Relaxed structures: Ba2MgAl7

One point defect at a time was put into Ba2MgAl7: Al vacancy (site 1 of 5); Al vacancy (site 3 of 5); Ba vacancy. The perfect cell has 30 atoms. Its lattice was held, and the atoms relaxed.

Ba2MgAl7 (P-4m2), relaxed in PBEsol:
{"group": "P-4m2", "cell": {"a": 4.539, "c": 11.463}, "sites": [["Al", "1b", 0.5, 0.5, 0], ["Al", "1c", 0.5, 0.5, 0.5], ["Al", "1d", 0, 0, 0.5], ["Al", "2g", 0, 0.5, 0.1386], ["Al", "2g", 0, 0.5, 0.3703], ["Ba", "2g", 0, 0.5, 0.7419], ["Mg", "1a", 0, 0, 0]]}

A neutral Al vacancy (site 1 of 5) in Ba2MgAl7 (P-4m2), 30-atom cell, relaxed in r2SCAN:
{"group": "C222", "cell": {"a": 6.496, "b": 19.488, "c": 11.55}, "sites": [["Al", "2c", 0, 0.5, 0.5], ["Al", "2d", 0, 0, 0.5], ["Al", "4g", 0, 0.1696, 0], ["Al", "4h", 0, 0.1658, 0.5], ["Al", "4h", 0, 0.3349, 0.5], ["Al", "4k", 0.25, 0.25, 0.1384], ["Al", "4k", 0.25, 0.25, 0.3728], ["Al", "8l", 0.2395, 0.0869, 0.8643], ["Al", "8l", 0.2485, 0.0834, 0.6297], ["Ba", "4k", 0.25, 0.25, 0.7403], ["Ba", "8l", 0.2466, 0.4175, 0.2547], ["Mg", "2a", 0, 0, 0], ["Mg", "4g", 0, 0.3322, 0]]}

A neutral Al vacancy (site 1 of 5) in Ba2MgAl7 (P-4m2), 30-atom cell, relaxed in PBEsol:
{"group": "C222", "cell": {"a": 6.42, "b": 19.259, "c": 11.463}, "sites": [["Al", "2c", 0, 0.5, 0.5], ["Al", "2d", 0, 0, 0.5], ["Al", "4g", 0, 0.169, 0], ["Al", "4h", 0, 0.1656, 0.5], ["Al", "4h", 0, 0.335, 0.5], ["Al", "4k", 0.25, 0.25, 0.1396], ["Al", "4k", 0.25, 0.25, 0.3721], ["Al", "8l", 0.2445, 0.0854, 0.8644], ["Al", "8l", 0.2496, 0.0832, 0.6313], ["Ba", "4k", 0.25, 0.25, 0.7398], ["Ba", "8l", 0.2489, 0.417, 0.2567], ["Mg", "2a", 0, 0, 0], ["Mg", "4g", 0, 0.332, 0]]}

A neutral Al vacancy (site 3 of 5) in Ba2MgAl7 (P-4m2), 30-atom cell, relaxed in r2SCAN:
{"group": "C222", "cell": {"a": 6.496, "b": 19.488, "c": 11.55}, "sites": [["Al", "2b", 0, 0.5, 0], ["Al", "2c", 0, 0.5, 0.5], ["Al", "4g", 0, 0.1647, 0], ["Al", "4h", 0, 0.1699, 0.5], ["Al", "4h", 0, 0.3271, 0.5], ["Al", "4k", 0.25, 0.25, 0.1338], ["Al", "4k", 0.25, 0.25, 0.3664], ["Al", "8l", 0.241, 0.4123, 0.6218], ["Al", "8l", 0.2483, 0.0825, 0.8579], ["Ba", "4k", 0.25, 0.25, 0.7479], ["Ba", "8l", 0.249, 0.083, 0.2639], ["Mg", "2a", 0, 0, 0], ["Mg", "4g", 0, 0.3362, 0]]}

A neutral Al vacancy (site 3 of 5) in Ba2MgAl7 (P-4m2), 30-atom cell, relaxed in PBEsol:
{"group": "C222", "cell": {"a": 6.42, "b": 19.259, "c": 11.463}, "sites": [["Al", "2b", 0, 0.5, 0], ["Al", "2c", 0, 0.5, 0.5], ["Al", "4g", 0, 0.1643, 0], ["Al", "4h", 0, 0.1704, 0.5], ["Al", "4h", 0, 0.3284, 0.5], ["Al", "4k", 0.25, 0.25, 0.134], ["Al", "4k", 0.25, 0.25, 0.3653], ["Al", "8l", 0.2473, 0.0823, 0.856], ["Al", "8l", 0.2487, 0.4145, 0.6211], ["Ba", "4k", 0.25, 0.25, 0.7467], ["Ba", "8l", 0.2486, 0.4165, 0.2635], ["Mg", "2a", 0, 0, 0], ["Mg", "4g", 0, 0.3367, 0]]}

A neutral Ba vacancy in Ba2MgAl7 (P-4m2), 30-atom cell, relaxed in r2SCAN:
29
Lattice="4.5933 4.5933 0 -4.5933 9.1867 0 0 0 11.5497" pbc="T T T"
Mg -0.01 0.038 0.035
Al 2.297 2.312 0.013
Mg 0.01 4.556 0.035
Al -2.297 6.89 0.021
Al 2.296 6.875 0.013
Mg 0 9.187 0.009
Al 2.297 4.593 1.623
Al 2.314 9.145 1.605
Al -2.314 9.229 1.605
Ba 0.009 6.883 2.989
Ba -0.009 11.49 2.989
Al -2.256 4.554 4.273
Al 2.297 4.593 4.255
Al -2.337 9.226 4.273
Al -0.017 0.059 5.745
Al 2.238 2.315 5.749
Al 0.017 4.534 5.745
Al 2.356 6.871 5.749
Al -2.297 6.89 5.754
Al 0 9.187 5.753
Al 0.014 6.87 7.248
Al -0.014 11.503 7.248
Al 0 2.297 7.3
Ba 2.297 4.593 8.577
Ba -2.292 9.187 8.562
Ba 2.292 9.186 8.562
Al 0 2.297 9.963
Al 0 6.877 9.959
Al 0 11.496 9.959

A neutral Ba vacancy in Ba2MgAl7 (P-4m2), 30-atom cell, relaxed in PBEsol:
29
Lattice="4.5394 4.5394 0 -4.5394 9.0788 0 0 0 11.4634" pbc="T T T"
Mg -0.007 0.027 0.026
Al 2.278 2.284 0.004
Mg 0.007 4.512 0.026
Al -2.27 6.809 0.022
Al 2.261 6.794 0.004
Mg 0 9.079 0.006
Al 2.27 4.539 1.612
Al 2.285 9.039 1.6
Al -2.285 9.119 1.6
Ba 0.008 6.804 2.972
Ba -0.008 11.353 2.972
Al -2.23 4.501 4.232
Al 2.27 4.539 4.217
Al -2.309 9.117 4.232
Al -0.016 0.044 5.712
Al 2.225 2.288 5.715
Al 0.016 4.495 5.712
Al -2.27 6.809 5.709
Al 2.314 6.791 5.715
Al 0 9.079 5.709
Al 0.01 6.794 7.211
Al -0.01 11.364 7.211
Al 0 2.27 7.258
Ba 2.27 4.539 8.513
Ba -2.267 9.081 8.496
Ba 2.267 9.076 8.496
Al 0 2.27 9.881
Al -0.004 6.799 9.871
Al 0.004 11.358 9.871
